Relaxed structures: In5Ge

Films of In5Ge were cut with (010) or (100) faces. Each has the bulk's composition, and bare surfaces. The in-plane lattice was held at the bulk's, and all atoms relaxed.

In5Ge (Cmmm), relaxed in r2SCAN (VASP):
{"group": "Cmmm", "cell": {"a": 5.361, "b": 16.428, "c": 3.438}, "sites": [["Ge", "2c", 0, 0.5, 0.5], ["In", "2a", 0, 0, 0], ["In", "4i", 0, 0.3544, 0], ["In", "4j", 0, 0.1828, 0.5]]}

In5Ge (Cmmm), relaxed in PBEsol (GPAW):
{"group": "Cmmm", "cell": {"a": 5.298, "b": 16.132, "c": 3.399}, "sites": [["Ge", "2c", 0, 0.5, 0.5], ["In", "2a", 0, 0, 0], ["In", "4i", 0, 0.3515, 0], ["In", "4j", 0, 0.1794, 0.5]]}

The (010) surface of In5Ge (Cmmm), 8.2 Å film, relaxed in r2SCAN (VASP):
6
Lattice="3.4379 0 0 0 5.3607 0 0 0 18.8596" pbc="T T F"
In 1.719 2.68 6.712
In 0 0 6.95
Ge 1.719 0 9.43
In 0 2.68 9.43
In 0 0 11.909
In 1.719 2.68 12.147

The (010) surface of In5Ge (Cmmm), 8.2 Å film, relaxed in PBEsol (GPAW):
6
Lattice="3.3979 0 0 0 5.299 0 0 0 18.8596" pbc="T T F"
In 1.699 2.649 6.75
In 0 0 6.961
Ge 1.699 0 9.43
In 0 2.649 9.43
In 0 0 11.899
In 1.699 2.649 12.11

The (100) surface of In5Ge (Cmmm), 10.6 Å film, relaxed in r2SCAN (VASP):
24
Lattice="16.4343 0 0 0 3.4379 0 0 0 20.933" pbc="T T F"
In 2.286 0 6.063
In 14.148 0 6.063
In 8.217 0 6.547
In 5.187 1.719 6.558
In 11.247 1.719 6.558
Ge 0 1.719 7.053
In 2.925 1.719 8.88
In 13.509 1.719 8.88
Ge 8.217 1.719 9.002
In 0 0 9.405
In 5.743 0 9.356
In 10.691 0 9.356
In 8.217 0 11.528
In 2.474 0 11.577
In 13.96 0 11.577
Ge 0 1.719 11.931
In 5.292 1.719 12.053
In 11.142 1.719 12.053
Ge 8.217 1.719 13.88
In 0 0 14.386
In 3.03 1.719 14.376
In 13.404 1.719 14.376
In 5.931 0 14.87
In 10.503 0 14.87

The (100) surface of In5Ge (Cmmm), 10.6 Å film, relaxed in PBEsol (GPAW):
24
Lattice="16.1346 0 0 0 3.3979 0 0 0 20.933" pbc="T T F"
In 2.334 0 6.061
In 13.801 0 6.061
In 8.067 0 6.607
In 5.164 1.699 6.592
In 10.971 1.699 6.592
Ge 0 1.699 6.999
In 2.801 1.699 8.837
In 13.333 1.699 8.837
Ge 8.067 1.699 9.053
In 0 0 9.372
In 5.56 0 9.386
In 10.575 0 9.386
In 2.508 0 11.547
In 13.627 0 11.547
In 8.067 0 11.561
Ge 0 1.699 11.88
In 5.266 1.699 12.096
In 10.869 1.699 12.096
Ge 8.067 1.699 13.934
In 0 0 14.326
In 2.903 1.699 14.341
In 13.231 1.699 14.341
In 5.733 0 14.872
In 10.401 0 14.872
